Na3Ba2SrP3 (Amm2)

Na3Ba2SrP3 was derived from NaSrP (P-62m) by replacing 66.7% of the Sr by Ba in an ordered pattern.

How was it computed?
Structure relaxed by PBEsol in a DFT program. Relaxed separately: r2SCAN+SOC and the machine-learned potential MACE-MPA-0.

Computing times, on virtual CPUs of a shared Intel Xeon (Granite Rapids) server
Method | k-points | One run
PBEsol | 4×4×6 | 29 s on 1 CPU
r2SCAN+SOC | 4×4×6 | 2 min on 6 CPUs
MACE-MPA-0 | n/a | under 1 s on 1 CPU
One run is the wall time to compute the 9-atom cell from scratch, at fixed geometry with those k-points, plus any analysis of its bands, orbitals and charges, which differs between methods.

The formation energy's elemental references include orthorhombic P.

Where are the atoms?
The crystal is orthorhombic (Amm2). Its primitive cell in JSON:
{"lattice_angstrom": [[7.8138, 0.0, 0.0], [-3.9069, 6.6955, 0.0], [0.0, 0.0, 4.5674]], "species": ["Na", "Na", "Na", "P", "P", "P", "Ba", "Ba", "Sr"], "fractional": [[0.7566, 0.0, 0.0], [0.2431, 0.2394, 0.0], [0.0037, 0.7606, 0.0], [0.3356, 0.6768, 0.0], [0.0072, 0.0, 0.5], [0.6588, 0.3232, 0.0], [0.9993, 0.4145, 0.5], [0.5849, 0.5855, 0.5], [0.4108, 0.0, 0.5]]}

What is known of its stability?
At 0 K, PBEsol finds no imaginary vibration at the zone centre.

What does the calculation predict?
Property | PBEsol | r2SCAN+SOC | MACE-MPA-0
Band gap (eV) | 1.00 | 1.45 | n/a
Formation energy (eV/atom) | −0.813 | −0.982 | −0.794
Volume per atom (Å³) | 26.55 | 27.43 | 27.61
Bulk modulus (GPa) | 38 | n/a | 37
Harmonic-mean electron mass (m_e) | 0.342 | n/a | n/a

In PBEsol the gap is direct; the valence edge is mainly P p; the conduction edge is mainly Ba d.